Relaxed structures: CdSnAsSb

In CdSnAsSb, a fraction x of the Sn atoms was replaced by Pb. Every composition used one cell of 8 atoms with 2 of these sites, and the atoms and the lattice relaxed.

CdSnAsSb (Cc), relaxed in SG4 (VASP):
{"group": "Cc", "cell": {"a": 8.928, "b": 8.928, "c": 7.584, "beta": 125.23}, "sites": [["As", "4a", 0.3622, 0.1238, 0.2506], ["Cd", "4a", 0.0013, 0.1383, 0.0002], ["Sb", "4a", 0.3628, 0.3775, 0.7494], ["Sn", "4a", 0.4772, 0.1153, 0.9999]]}

Cd2SnPbAs2Sb2 (P1), relaxed in PBEsol (VASP):
8
Lattice="2.5988 -4.493 3.6646 2.5898 4.4893 3.6664 -7.6924 0.0077 0.0341" pbc="T T T"
Sb -1.218 -1.096 0.947
Sb -5.095 1.043 1.052
Cd -5.096 -3.233 3.691
Cd -1.257 3.251 3.676
Pb -1.139 -1.046 3.845
Sn 2.712 1.038 3.837
As 1.453 -1.112 4.711
As -2.485 1.171 4.717

Cd2SnPbAs2Sb2 (P1), relaxed in SG4 (VASP):
8
Lattice="2.5948 -4.4896 3.6631 2.5846 4.4847 3.6643 -7.6742 0.0087 0.0309" pbc="T T T"
Sb -1.211 -1.092 0.947
Sb -5.083 1.039 1.052
Cd -5.084 -3.22 3.682
Cd -1.253 3.242 3.671
Pb -1.135 -1.049 3.842
Sn 2.707 1.039 3.837
As 1.45 -1.105 4.709
As -2.477 1.165 4.711

CdPbAsSb (Cc), relaxed in PBEsol (VASP):
{"group": "Cc", "cell": {"a": 9.036, "b": 9.037, "c": 7.771, "beta": 124.91}, "sites": [["As", "4a", 0.3564, 0.1294, 0.2511], ["Cd", "4a", 0.0013, 0.14, 0.0008], ["Pb", "4a", 0.4771, 0.1175, 0.9993], ["Sb", "4a", 0.3688, 0.385, 0.7489]]}

CdPbAsSb (Cc), relaxed in SG4 (VASP):
{"group": "Cc", "cell": {"a": 9.026, "b": 9.028, "c": 7.754, "beta": 124.88}, "sites": [["As", "4a", 0.3565, 0.1286, 0.251], ["Cd", "4a", 0.0017, 0.1411, 0.001], ["Pb", "4a", 0.477, 0.118, 0.9991], ["Sb", "4a", 0.3684, 0.3857, 0.7489]]}
